Relaxed structures: YScN2

One point defect at a time was put into YScN2: N vacancy (next to 2 Sc and 4 Y); Y interstitial. The perfect cell has 32 atoms. Its lattice was held, and the atoms relaxed.

A neutral N vacancy (next to 2 Sc and 4 Y) in YScN2 (C2/m), 32-atom cell, relaxed in PBE (Quantum ESPRESSO):
{"group": "P-1", "cell": {"a": 7.463, "b": 7.469, "c": 8.846, "alpha": 75.2, "beta": 65.08, "gamma": 72.66}, "sites": [["N", "1g", 0, 0.5, 0.5], ["N", "2i", 0.0507, 0.9439, 0.3223], ["N", "2i", 0.1285, 0.3746, 0.1234], ["N", "2i", 0.1984, 0.8089, 0.9255], ["N", "2i", 0.2513, 0.2508, 0.7522], ["N", "2i", 0.3003, 0.6953, 0.5701], ["N", "2i", 0.3778, 0.1272, 0.37], ["N", "2i", 0.4514, 0.5581, 0.175], ["Sc", "2i", 0.0331, 0.215, 0.4039], ["Sc", "2i", 0.2195, 0.5293, 0.8462], ["Sc", "2i", 0.2821, 0.9621, 0.6581], ["Sc", "2i", 0.4663, 0.2985, 0.1023], ["Y", "2i", 0.094, 0.6567, 0.2187], ["Y", "2i", 0.1465, 0.1008, 0.035], ["Y", "2i", 0.342, 0.4042, 0.4703], ["Y", "2i", 0.4017, 0.8447, 0.2909]]}

A neutral Y interstitial in YScN2 (C2/m), 32-atom cell, relaxed in PBE (Quantum ESPRESSO):
33
Lattice="-5.5325 -5.0084 0.006 -4.5204 1.6695 -5.7064 1.012 -6.6779 -5.7124" pbc="T T T"
Sc -4.97 -6.573 -10.64
N -6.387 -8.254 -9.945
Y -2.534 -4.926 -9.305
Y -8.018 -6.557 -9.177
N -4.006 -6.616 -8.547
N -3.999 -3.265 -8.545
Y -5.516 -8.291 -7.785
Y -5.52 -4.947 -7.829
N -7.058 -6.685 -6.979
N -1.604 -4.916 -7.044
N -7.007 -3.308 -6.968
Sc -2.994 -3.331 -6.463
Sc -3.054 -6.559 -6.445
Y -2.934 -9.644 -6.16
Sc -8.417 -5.39 -6.126
N -4.503 -4.939 -5.757
N 0.97 -6.638 -5.697
N -4.492 -1.692 -5.654
N -4.55 -8.188 -5.611
Sc -5.995 -6.67 -4.952
Sc -0.472 -4.911 -4.988
Sc -6.014 -3.316 -4.996
N -1.889 -6.617 -4.377
N -1.881 -3.297 -4.357
N -7.496 -5.016 -4.328
Y -3.33 -4.944 -3.913
Y -3.552 -1.7 -3.519
N -5.03 -6.611 -2.838
N -5.012 -3.394 -2.827
Y -6.872 -4.896 -2.161
Y -0.981 -3.267 -2.075
Sc -4.452 -5.056 -1.682
N -2.542 -1.542 -1.313
